Relaxed structures: In4C3

A uniaxial stress strained In4C3 along [11-20]. Positive strain is tensile. The atoms and the rest of the lattice relaxed, so that the only stress is the imposed one.

In4C3 (R-3m), +1.5% uniaxial strain along [11-20], relaxed in r2SCAN (VASP):
{"group": "C2/m", "cell": {"a": 6.454, "b": 3.804, "c": 9.982, "beta": 102.36}, "sites": [["C", "2a", 0, 0, 0], ["C", "4i", 0.2186, 0, 0.6546], ["In", "4i", 0.1291, 0, 0.3794], ["In", "4i", 0.2072, 0.5, 0.1181]]}

In4C3 (R-3m), +1.5% uniaxial strain along [11-20], relaxed in PBEsol (VASP):
{"group": "C2/m", "cell": {"a": 6.42, "b": 3.785, "c": 9.922, "beta": 102.39}, "sites": [["C", "2a", 0, 0, 0], ["C", "4i", 0.2186, 0, 0.6541], ["In", "4i", 0.1293, 0, 0.3798], ["In", "4i", 0.2071, 0.5, 0.1181]]}

In4C3 (R-3m), +3% uniaxial strain along [11-20], relaxed in r2SCAN (VASP):
{"group": "C2/m", "cell": {"a": 6.419, "b": 3.861, "c": 9.946, "beta": 102.26}, "sites": [["C", "2a", 0, 0, 0], ["C", "4i", 0.2188, 0, 0.6539], ["In", "4i", 0.1318, 0, 0.3796], ["In", "4i", 0.2084, 0.5, 0.1181]]}

In4C3 (R-3m), +3% uniaxial strain along [11-20], relaxed in PBEsol (VASP):
{"group": "C2/m", "cell": {"a": 6.38, "b": 3.841, "c": 9.885, "beta": 102.31}, "sites": [["C", "2a", 0, 0, 0], ["C", "4i", 0.2189, 0, 0.6534], ["In", "4i", 0.132, 0, 0.38], ["In", "4i", 0.2077, 0.5, 0.118]]}

In4C3 (R-3m), +4.5% uniaxial strain along [11-20], relaxed in r2SCAN (VASP):
{"group": "C2/m", "cell": {"a": 6.383, "b": 3.917, "c": 9.91, "beta": 102.16}, "sites": [["C", "2a", 0, 0, 0], ["C", "4i", 0.2188, 0, 0.6531], ["In", "4i", 0.1345, 0, 0.3798], ["In", "4i", 0.2093, 0.5, 0.118]]}

In4C3 (R-3m), +4.5% uniaxial strain along [11-20], relaxed in PBEsol (VASP):
{"group": "C2/m", "cell": {"a": 6.343, "b": 3.897, "c": 9.851, "beta": 102.2}, "sites": [["C", "2a", 0, 0, 0], ["C", "4i", 0.2191, 0, 0.6527], ["In", "4i", 0.1347, 0, 0.3801], ["In", "4i", 0.2082, 0.5, 0.1178]]}

In4C3 (R-3m), +4.5% uniaxial strain along [11-20], other dimensions held, relaxed in r2SCAN (VASP):
{"group": "C2/m", "cell": {"a": 6.492, "b": 3.917, "c": 10.017, "beta": 102.48}, "sites": [["C", "2a", 0, 0, 0], ["C", "4i", 0.2183, 0, 0.6537], ["In", "4i", 0.1321, 0, 0.3791], ["In", "4i", 0.2093, 0.5, 0.1179]]}

In4C3 (R-3m), +4.5% uniaxial strain along [11-20], other dimensions held, relaxed in PBEsol (VASP):
{"group": "C2/m", "cell": {"a": 6.459, "b": 3.897, "c": 9.954, "beta": 102.49}, "sites": [["C", "2a", 0, 0, 0], ["C", "4i", 0.2184, 0, 0.6531], ["In", "4i", 0.1322, 0, 0.3795], ["In", "4i", 0.2086, 0.5, 0.1178]]}
